Relaxed structures: TaW2Mo3

One point defect at a time was put into TaW2Mo3: W-on-Ta antisite; W vacancy. The perfect cell has 24 atoms. Its lattice was held, and the atoms relaxed.

TaW2Mo3 (P4/mmm), relaxed in r2SCAN+D3(BJ)-ATM:
{"group": "P4/mmm", "cell": {"a": 3.169, "c": 9.531}, "sites": [["Mo", "1d", 0.5, 0.5, 0.5], ["Mo", "2h", 0.5, 0.5, 0.1716], ["Ta", "1a", 0, 0, 0], ["W", "2g", 0, 0, 0.3343]]}

A neutral W-on-Ta antisite in TaW2Mo3 (P4/mmm), 24-atom cell, relaxed in r2SCAN:
{"group": "I4/mmm", "cell": {"a": 6.35, "c": 19.105}, "sites": [["Mo", "8f", 0.25, 0.25, 0.25], ["Mo", "16m", 0.2487, 0.2487, 0.0852], ["Ta", "2b", 0, 0, 0.5], ["Ta", "4c", 0, 0.5, 0], ["W", "2a", 0, 0, 0], ["W", "4e", 0, 0, 0.1668], ["W", "4e", 0, 0, 0.3326], ["W", "8g", 0, 0.5, 0.1669]]}

A neutral W-on-Ta antisite in TaW2Mo3 (P4/mmm), 24-atom cell, relaxed in PBEsol:
{"group": "I4/mmm", "cell": {"a": 6.314, "c": 18.986}, "sites": [["Mo", "8f", 0.25, 0.25, 0.25], ["Mo", "16m", 0.2489, 0.2489, 0.085], ["Ta", "2b", 0, 0, 0.5], ["Ta", "4c", 0, 0.5, 0], ["W", "2a", 0, 0, 0], ["W", "4e", 0, 0, 0.1667], ["W", "4e", 0, 0, 0.3325], ["W", "8g", 0, 0.5, 0.1669]]}

A neutral W vacancy in TaW2Mo3 (P4/mmm), 24-atom cell, relaxed in r2SCAN:
{"group": "I4mm", "cell": {"a": 6.35, "c": 19.105}, "sites": [["Mo", "8c", 0.2483, 0.2483, 0.2494], ["Mo", "8c", 0.2487, 0.2487, 0.0867], ["Mo", "8c", 0.25, 0.25, 0.9142], ["Ta", "2a", 0, 0, 0.0005], ["Ta", "2a", 0, 0, 0.4995], ["Ta", "4b", 0, 0.5, 0.0008], ["W", "2a", 0, 0, 0.3312], ["W", "2a", 0, 0, 0.667], ["W", "2a", 0, 0, 0.8319], ["W", "4b", 0, 0.5, 0.1675], ["W", "4b", 0, 0.5, 0.3325]]}

A neutral W vacancy in TaW2Mo3 (P4/mmm), 24-atom cell, relaxed in PBEsol:
{"group": "I4mm", "cell": {"a": 6.314, "c": 18.986}, "sites": [["Mo", "8c", 0.2481, 0.2481, 0.2493], ["Mo", "8c", 0.2487, 0.2487, 0.0866], ["Mo", "8c", 0.25, 0.25, 0.4144], ["Ta", "2a", 0, 0, 0.0006], ["Ta", "2a", 0, 0, 0.4999], ["Ta", "4b", 0, 0.5, 0.0007], ["W", "2a", 0, 0, 0.3313], ["W", "2a", 0, 0, 0.6671], ["W", "2a", 0, 0, 0.8318], ["W", "4b", 0, 0.5, 0.1674], ["W", "4b", 0, 0.5, 0.3325]]}

A neutral W vacancy in TaW2Mo3 (P4/mmm), 24-atom cell, relaxed in r2SCAN+D3(BJ)-ATM:
{"group": "I4mm", "cell": {"a": 6.337, "c": 19.062}, "sites": [["Mo", "8c", 0.2482, 0.2482, 0.2493], ["Mo", "8c", 0.2485, 0.2485, 0.0867], ["Mo", "8c", 0.25, 0.25, 0.9143], ["Ta", "2a", 0, 0, 0.0005], ["Ta", "2a", 0, 0, 0.4995], ["Ta", "4b", 0, 0.5, 0.0008], ["W", "2a", 0, 0, 0.3312], ["W", "2a", 0, 0, 0.667], ["W", "2a", 0, 0, 0.8319], ["W", "4b", 0, 0.5, 0.1675], ["W", "4b", 0, 0.5, 0.3326]]}
